Computed properties of Al4AsSb3 (Pmm2)

This crystal was built from Ga4AsSb3 (Pmm2; itself made from GaSb by substitution) by replacing Ga by Al.

How was it computed?
We optimised the atoms and lattice with plane-wave r2SCAN in our DFT code, keeping the symmetry. We then ran the hybrid HSE06 (VASP) on the result.

Computing times, on virtual CPUs of a shared AMD EPYC server
Method | k-points | One run
r2SCAN (our DFT code) | 6×3×4 | 42 s on 1 CPU
LAK (VASP) | 6×3×4 | not given
rMS-RPBEl (VASP) | 6×3×4 | not given
HSE06 (VASP) | 3×2×2 | not given
ωB97X (VASP) | 3×2×2 | not given
One run is the wall time to compute the 8-atom cell from scratch, at fixed geometry with those k-points, plus any analysis of its bands, orbitals and charges, which differs between methods.

Spin-orbit coupling is left out of the properties listed below, though the crystal holds Sb. For the thermal conductivity, force constants were fitted to randomly displaced supercells, with k-meshes of their own, for the phonons' Boltzmann equation with three-phonon, four-phonon and isotope scattering. The crystal is perfect, ordered and at its 0 K volume, and conduction and scattering by electrons are left out. With r2SCAN or PBEsol, half of about 90 measured crystals came within a fifth and nine in ten within a factor of 2, not counting the softest and most anharmonic, for which no value is given. A random alloy can conduct several times less than an ordered one, and tens of times less if its masses differ widely. A learned potential lacks long-range dipole forces, and is typically 10 to 25% from DFT.

What does the calculation predict?
Band gap (eV): r2SCAN gives 1.17, HSE06 gives 1.49
Formation energy (eV/atom): r2SCAN gives −0.339
Volume per atom (Å³): r2SCAN gives 27.70
Mean lattice thermal conductivity at 300 K (W/(m K)): r2SCAN gives 41.0

In r2SCAN the gap is direct; the valence edge is mainly Sb p. ωB97X typically makes a semiconductor's gap 4.2 eV too wide. The hybrid ωB97X in the program VASP disagrees on the band gap, giving 5.72 eV. PBEsol in our DFT code disagrees on the formation energy, giving −0.181 eV/atom. Local-orbital PBEsol in the program CP2K has no result, as it failed a test of convergence.

What is known of its stability?
At 0 K, r2SCAN finds no imaginary vibration at the zone centre.

Where are the atoms?
The crystal is orthorhombic (Pmm2). Its primitive cell in POSCAR format:
Al4AsSb3
1.0
4.2816 0 0
0 8.5723 0
0 0 6.0381
Al As Sb
4 1 3
Direct
0 0 0.0263
0.5 0.7647 0.4904
0 0.5 0.9916
0.5 0.2353 0.4904
0.5 0 0.2494
0 0.7583 0.7503
0.5 0.5 0.2513
0 0.2417 0.7503